Relaxed structures: Hg3ZnSe2Te2

In Hg3ZnSe2Te2, every Zn atom was replaced by Be, Mg or Cd. Each began in the structure of Hg3ZnSe2Te2, and the atoms and the lattice relaxed within its symmetry.

Hg3ZnSe2Te2 (R3m), relaxed in optPBE-vdW (VASP):
{"group": "R3m", "cell": {"a": 4.496, "c": 44.464}, "sites": [["Hg", "3a", 0, 0, 0.0057], ["Hg", "3a", 0, 0, 0.2481], ["Hg", "3a", 0, 0, 0.5003], ["Se", "3a", 0, 0, 0.0668], ["Se", "3a", 0, 0, 0.5609], ["Te", "3a", 0, 0, 0.3127], ["Te", "3a", 0, 0, 0.8079], ["Zn", "3a", 0, 0, 0.7475]]}

Hg3ZnSe2Te2 (R3m), relaxed in r2SCAN+D4 (our DFT code):
{"group": "R3m", "cell": {"a": 4.396, "c": 43.508}, "sites": [["Hg", "3a", 0, 0, 0.0058], ["Hg", "3a", 0, 0, 0.2481], ["Hg", "3a", 0, 0, 0.5005], ["Se", "3a", 0, 0, 0.0667], ["Se", "3a", 0, 0, 0.561], ["Te", "3a", 0, 0, 0.3127], ["Te", "3a", 0, 0, 0.8078], ["Zn", "3a", 0, 0, 0.7474]]}

Hg3ZnSe2Te2 (R3m), relaxed in HSE06 (our DFT code):
{"group": "R3m", "cell": {"a": 4.426, "c": 43.569}, "sites": [["Hg", "3a", 0, 0, 0.4996], ["Hg", "3a", 0, 0, 0.7519], ["Hg", "3a", 0, 0, 0.9948], ["Se", "3a", 0, 0, 0.4388], ["Se", "3a", 0, 0, 0.9337], ["Te", "3a", 0, 0, 0.1915], ["Te", "3a", 0, 0, 0.6872], ["Zn", "3a", 0, 0, 0.2525]]}

Hg3ZnSe2Te2 (R3m), relaxed in HSE12 (our DFT code):
{"group": "R3m", "cell": {"a": 4.417, "c": 43.471}, "sites": [["Hg", "3a", 0, 0, 0.4996], ["Hg", "3a", 0, 0, 0.7519], ["Hg", "3a", 0, 0, 0.9948], ["Se", "3a", 0, 0, 0.4387], ["Se", "3a", 0, 0, 0.9338], ["Te", "3a", 0, 0, 0.1915], ["Te", "3a", 0, 0, 0.6872], ["Zn", "3a", 0, 0, 0.2525]]}

Hg3BeSe2Te2 (R3m), unstable to distortion according to a learned potential, relaxed in PBEsol (our DFT code):
{"group": "R3m", "cell": {"a": 4.297, "c": 42.89}, "sites": [["Be", "3a", 0, 0, 0.7483], ["Hg", "3a", 0, 0, 0.0084], ["Hg", "3a", 0, 0, 0.2484], ["Hg", "3a", 0, 0, 0.4988], ["Se", "3a", 0, 0, 0.0696], ["Se", "3a", 0, 0, 0.5593], ["Te", "3a", 0, 0, 0.3131], ["Te", "3a", 0, 0, 0.804]]}

Hg3BeSe2Te2 (R3m), unstable to distortion according to a learned potential, relaxed in optPBE-vdW (VASP):
{"group": "R3m", "cell": {"a": 4.391, "c": 44.168}, "sites": [["Be", "3a", 0, 0, 0.7488], ["Hg", "3a", 0, 0, 0.0087], ["Hg", "3a", 0, 0, 0.2486], ["Hg", "3a", 0, 0, 0.4986], ["Se", "3a", 0, 0, 0.0698], ["Se", "3a", 0, 0, 0.5589], ["Te", "3a", 0, 0, 0.313], ["Te", "3a", 0, 0, 0.8035]]}

Hg3BeSe2Te2 (R3m), unstable to distortion according to a learned potential, relaxed in HSE06 (our DFT code):
{"group": "R3m", "cell": {"a": 4.336, "c": 43.109}, "sites": [["Be", "3a", 0, 0, 0.7488], ["Hg", "3a", 0, 0, 0.0081], ["Hg", "3a", 0, 0, 0.2484], ["Hg", "3a", 0, 0, 0.4986], ["Se", "3a", 0, 0, 0.0692], ["Se", "3a", 0, 0, 0.5593], ["Te", "3a", 0, 0, 0.3132], ["Te", "3a", 0, 0, 0.8043]]}

Hg3BeSe2Te2 (R3m), unstable to distortion according to a learned potential, relaxed in HSE12 (our DFT code):
{"group": "R3m", "cell": {"a": 4.329, "c": 43.014}, "sites": [["Be", "3a", 0, 0, 0.7488], ["Hg", "3a", 0, 0, 0.008], ["Hg", "3a", 0, 0, 0.2484], ["Hg", "3a", 0, 0, 0.4986], ["Se", "3a", 0, 0, 0.0692], ["Se", "3a", 0, 0, 0.5594], ["Te", "3a", 0, 0, 0.3132], ["Te", "3a", 0, 0, 0.8044]]}

Hg3MgSe2Te2 (R3m), relaxed in optPBE-vdW (VASP):
{"group": "R3m", "cell": {"a": 4.547, "c": 44.554}, "sites": [["Hg", "3a", 0, 0, 0.4989], ["Hg", "3a", 0, 0, 0.7524], ["Hg", "3a", 0, 0, 0.9957], ["Mg", "3a", 0, 0, 0.2538], ["Se", "3a", 0, 0, 0.4379], ["Se", "3a", 0, 0, 0.9339], ["Te", "3a", 0, 0, 0.1902], ["Te", "3a", 0, 0, 0.6872]]}

Hg3MgSe2Te2 (R3m), relaxed in HSE06 (our DFT code):
{"group": "R3m", "cell": {"a": 4.48, "c": 43.735}, "sites": [["Hg", "3a", 0, 0, 0.0037], ["Hg", "3a", 0, 0, 0.2477], ["Hg", "3a", 0, 0, 0.5013], ["Mg", "3a", 0, 0, 0.7463], ["Se", "3a", 0, 0, 0.0652], ["Se", "3a", 0, 0, 0.5624], ["Te", "3a", 0, 0, 0.3128], ["Te", "3a", 0, 0, 0.8106]]}

Hg3MgSe2Te2 (R3m), relaxed in HSE12 (our DFT code):
{"group": "R3m", "cell": {"a": 4.472, "c": 43.643}, "sites": [["Hg", "3a", 0, 0, 0.4987], ["Hg", "3a", 0, 0, 0.7523], ["Hg", "3a", 0, 0, 0.9963], ["Mg", "3a", 0, 0, 0.2537], ["Se", "3a", 0, 0, 0.4376], ["Se", "3a", 0, 0, 0.9349], ["Te", "3a", 0, 0, 0.1894], ["Te", "3a", 0, 0, 0.6872]]}

Hg3CdSe2Te2 (R3m), relaxed in optPBE-vdW (VASP):
{"group": "R3m", "cell": {"a": 4.584, "c": 44.895}, "sites": [["Cd", "3a", 0, 0, 0.7474], ["Hg", "3a", 0, 0, 0.0027], ["Hg", "3a", 0, 0, 0.2477], ["Hg", "3a", 0, 0, 0.5021], ["Se", "3a", 0, 0, 0.0636], ["Se", "3a", 0, 0, 0.5626], ["Te", "3a", 0, 0, 0.3122], ["Te", "3a", 0, 0, 0.8116]]}

Hg3CdSe2Te2 (R3m), relaxed in r2SCAN+D4 (our DFT code):
{"group": "R3m", "cell": {"a": 4.489, "c": 43.906}, "sites": [["Cd", "3a", 0, 0, 0.2528], ["Hg", "3a", 0, 0, 0.4978], ["Hg", "3a", 0, 0, 0.7523], ["Hg", "3a", 0, 0, 0.9974], ["Se", "3a", 0, 0, 0.4372], ["Se", "3a", 0, 0, 0.9365], ["Te", "3a", 0, 0, 0.1882], ["Te", "3a", 0, 0, 0.6878]]}

Hg3CdSe2Te2 (R3m), relaxed in HSE06 (our DFT code):
{"group": "R3m", "cell": {"a": 4.506, "c": 44.079}, "sites": [["Cd", "3a", 0, 0, 0.7474], ["Hg", "3a", 0, 0, 0.0025], ["Hg", "3a", 0, 0, 0.2478], ["Hg", "3a", 0, 0, 0.5022], ["Se", "3a", 0, 0, 0.0632], ["Se", "3a", 0, 0, 0.5627], ["Te", "3a", 0, 0, 0.3123], ["Te", "3a", 0, 0, 0.812]]}

Hg3CdSe2Te2 (R3m), relaxed in HSE12 (our DFT code):
{"group": "R3m", "cell": {"a": 4.496, "c": 43.975}, "sites": [["Cd", "3a", 0, 0, 0.7474], ["Hg", "3a", 0, 0, 0.0024], ["Hg", "3a", 0, 0, 0.2478], ["Hg", "3a", 0, 0, 0.5022], ["Se", "3a", 0, 0, 0.0632], ["Se", "3a", 0, 0, 0.5628], ["Te", "3a", 0, 0, 0.3122], ["Te", "3a", 0, 0, 0.812]]}

Hg3CdSe2Te2 (R3m), held on the lattice of Hg3ZnSe2Te2, relaxed in optPBE-vdW (VASP):
{"group": "R3m", "cell": {"a": 4.497, "c": 44.471}, "sites": [["Cd", "3a", 0, 0, 0.2526], ["Hg", "3a", 0, 0, 0.4976], ["Hg", "3a", 0, 0, 0.7522], ["Hg", "3a", 0, 0, 0.9969], ["Se", "3a", 0, 0, 0.4374], ["Se", "3a", 0, 0, 0.9364], ["Te", "3a", 0, 0, 0.1887], ["Te", "3a", 0, 0, 0.6881]]}

Hg3CdSe2Te2 (R3m), held on the lattice of Hg3ZnSe2Te2, relaxed in HSE06 (our DFT code):
{"group": "R3m", "cell": {"a": 4.427, "c": 43.559}, "sites": [["Cd", "3a", 0, 0, 0.2527], ["Hg", "3a", 0, 0, 0.4976], ["Hg", "3a", 0, 0, 0.7522], ["Hg", "3a", 0, 0, 0.9973], ["Se", "3a", 0, 0, 0.4372], ["Se", "3a", 0, 0, 0.9367], ["Te", "3a", 0, 0, 0.1883], ["Te", "3a", 0, 0, 0.688]]}

Hg3CdSe2Te2 (R3m), held on the lattice of Hg3ZnSe2Te2, relaxed in HSE12 (our DFT code):
{"group": "R3m", "cell": {"a": 4.418, "c": 43.456}, "sites": [["Cd", "3a", 0, 0, 0.7473], ["Hg", "3a", 0, 0, 0.0027], ["Hg", "3a", 0, 0, 0.2478], ["Hg", "3a", 0, 0, 0.5024], ["Se", "3a", 0, 0, 0.0633], ["Se", "3a", 0, 0, 0.5628], ["Te", "3a", 0, 0, 0.312], ["Te", "3a", 0, 0, 0.8117]]}
